Relaxed structures: IrSi

Biaxial strain was applied to IrSi in the (001) plane. Positive strain is tensile. The atoms and the rest of the lattice relaxed, so that the only stress is the imposed one.

IrSi (Pnma), relaxed in TM (VASP):
{"group": "Pnma", "cell": {"a": 5.549, "b": 3.161, "c": 6.332}, "sites": [["Ir", "4c", 0.0043, 0.25, 0.7963], ["Si", "4c", 0.1813, 0.25, 0.4412]]}

IrSi (Pnma), +0.5% biaxial strain in the (001) plane, relaxed in r2SCAN (VASP):
{"group": "Pnma", "cell": {"a": 5.573, "b": 3.285, "c": 6.236}, "sites": [["Ir", "4c", 0.0021, 0.25, 0.7949], ["Si", "4c", 0.1813, 0.25, 0.4355]]}

IrSi (Pnma), +0.5% biaxial strain in the (001) plane, relaxed in PBEsol (VASP):
{"group": "Pnma", "cell": {"a": 5.561, "b": 3.259, "c": 6.233}, "sites": [["Ir", "4c", 0.0045, 0.25, 0.7961], ["Si", "4c", 0.1821, 0.25, 0.436]]}

IrSi (Pnma), +0.5% biaxial strain in the (001) plane, relaxed in TM (VASP):
{"group": "Pnma", "cell": {"a": 5.577, "b": 3.176, "c": 6.302}, "sites": [["Ir", "4c", 0.0045, 0.25, 0.7965], ["Si", "4c", 0.1812, 0.25, 0.4404]]}

IrSi (Pnma), +1% biaxial strain in the (001) plane, relaxed in r2SCAN (VASP):
{"group": "Pnma", "cell": {"a": 5.6, "b": 3.301, "c": 6.211}, "sites": [["Ir", "4c", 0.0016, 0.25, 0.795], ["Si", "4c", 0.1811, 0.25, 0.4347]]}

IrSi (Pnma), +1% biaxial strain in the (001) plane, relaxed in PBEsol (VASP):
{"group": "Pnma", "cell": {"a": 5.588, "b": 3.275, "c": 6.205}, "sites": [["Ir", "4c", 0.0043, 0.25, 0.7963], ["Si", "4c", 0.182, 0.25, 0.4353]]}

IrSi (Pnma), +1% biaxial strain in the (001) plane, relaxed in TM (VASP):
{"group": "Pnma", "cell": {"a": 5.605, "b": 3.192, "c": 6.272}, "sites": [["Ir", "4c", 0.0047, 0.25, 0.7968], ["Si", "4c", 0.181, 0.25, 0.4396]]}

IrSi (Pnma), +1.5% biaxial strain in the (001) plane, relaxed in r2SCAN (VASP):
{"group": "Pnma", "cell": {"a": 5.628, "b": 3.318, "c": 6.186}, "sites": [["Ir", "4c", 0.001, 0.25, 0.7951], ["Si", "4c", 0.181, 0.25, 0.434]]}

IrSi (Pnma), +1.5% biaxial strain in the (001) plane, relaxed in PBEsol (VASP):
{"group": "Pnma", "cell": {"a": 5.616, "b": 3.291, "c": 6.178}, "sites": [["Ir", "4c", 0.004, 0.25, 0.7965], ["Si", "4c", 0.1818, 0.25, 0.4345]]}

IrSi (Pnma), +1.5% biaxial strain in the (001) plane, relaxed in TM (VASP):
{"group": "Pnma", "cell": {"a": 5.633, "b": 3.208, "c": 6.243}, "sites": [["Ir", "4c", 0.0049, 0.25, 0.797], ["Si", "4c", 0.1809, 0.25, 0.4389]]}

IrSi (Pnma), +1.5% biaxial strain in the (001) plane, other dimensions held, relaxed in r2SCAN (VASP):
{"group": "Pnma", "cell": {"a": 5.628, "b": 3.318, "c": 6.263}, "sites": [["Ir", "4c", 0.0003, 0.75, 0.2062], ["Si", "4c", 0.1819, 0.25, 0.4348]]}

IrSi (Pnma), +1.5% biaxial strain in the (001) plane, other dimensions held, relaxed in PBEsol (VASP):
{"group": "Pnma", "cell": {"a": 5.616, "b": 3.291, "c": 6.261}, "sites": [["Ir", "4c", 0.0028, 0.25, 0.7952], ["Si", "4c", 0.1828, 0.25, 0.4354]]}

IrSi (Pnma), +1.5% biaxial strain in the (001) plane, other dimensions held, relaxed in TM (VASP):
{"group": "Pnma", "cell": {"a": 5.633, "b": 3.208, "c": 6.332}, "sites": [["Ir", "4c", 0.0031, 0.25, 0.7958], ["Si", "4c", 0.1818, 0.25, 0.4398]]}
